Relaxed structures: VSi2

The outermost plane of V on both faces of a (001) film of VSi2 was replaced by Nb, Hf or Ta. The film has 15 atoms in its cell. They relaxed, at the in-plane lattice that an earlier step gave it.

A (001) film of VSi2, about 10 Å thick, relaxed in LDA (GPAW):
15
Lattice="4.4775 0 0 -2.2387 3.939 0 0 0 21.3056" pbc="T T F"
Si 1.066 0.639 6.41
Si 1.173 3.3 6.41
V -1.119 1.97 6.59
V 0 0 8.596
Si 2.216 1.272 8.556
Si 0.023 2.667 8.556
Si 3.358 0.693 10.653
V 1.119 1.97 10.653
Si -1.119 3.246 10.653
V 2.239 0 12.71
Si 0.023 1.272 12.75
Si 2.216 2.667 12.75
V -1.119 1.97 14.716
Si 1.173 0.639 14.895
Si 1.066 3.3 14.895

A (001) film of VSi2, about 10 Å thick, with Nb for the outermost V, relaxed in LDA (GPAW):
15
Lattice="4.4775 0 0 -2.2387 3.939 0 0 0 21.4634" pbc="T T F"
Si 1.084 0.631 6.501
Nb -1.119 1.97 6.506
Si 1.155 3.308 6.501
Si 2.222 1.268 8.641
Si 0.017 2.671 8.641
V 0 0 8.677
Si 3.358 0.701 10.732
V 1.119 1.97 10.732
Si -1.119 3.238 10.732
V 2.239 0 12.787
Si 0.017 1.268 12.822
Si 2.222 2.671 12.822
Si 1.155 0.631 14.962
Nb -1.119 1.97 14.958
Si 1.084 3.308 14.962

A (001) film of VSi2, about 10 Å thick, with Hf for the outermost V, relaxed in LDA (GPAW):
15
Lattice="4.4775 0 0 -2.2387 3.939 0 0 0 21.4634" pbc="T T F"
Hf -1.119 1.97 6.293
Si 1.096 0.635 6.557
Si 1.143 3.304 6.557
Si 2.241 1.289 8.638
Si -0.003 2.65 8.638
V 0 0 8.665
Si 3.358 0.7 10.732
V 1.119 1.97 10.732
Si -1.119 3.239 10.732
V 2.239 0 12.798
Si -0.003 1.289 12.825
Si 2.241 2.65 12.825
Si 1.143 0.635 14.907
Si 1.096 3.304 14.907
Hf -1.119 1.97 15.171

A (001) film of VSi2, about 10 Å thick, with Ta for the outermost V, relaxed in LDA (GPAW):
15
Lattice="4.4775 0 0 -2.2387 3.939 0 0 0 21.4634" pbc="T T F"
Si 1.077 0.632 6.453
Ta -1.119 1.97 6.549
Si 1.162 3.307 6.453
V 0 0 8.657
Si 2.208 1.264 8.652
Si 0.03 2.675 8.652
Si 3.358 0.698 10.732
V 1.119 1.97 10.732
Si -1.119 3.241 10.732
V 2.239 0 12.807
Si 0.03 1.264 12.812
Si 2.208 2.675 12.812
Ta -1.119 1.97 14.914
Si 1.162 0.632 15.011
Si 1.077 3.307 15.011
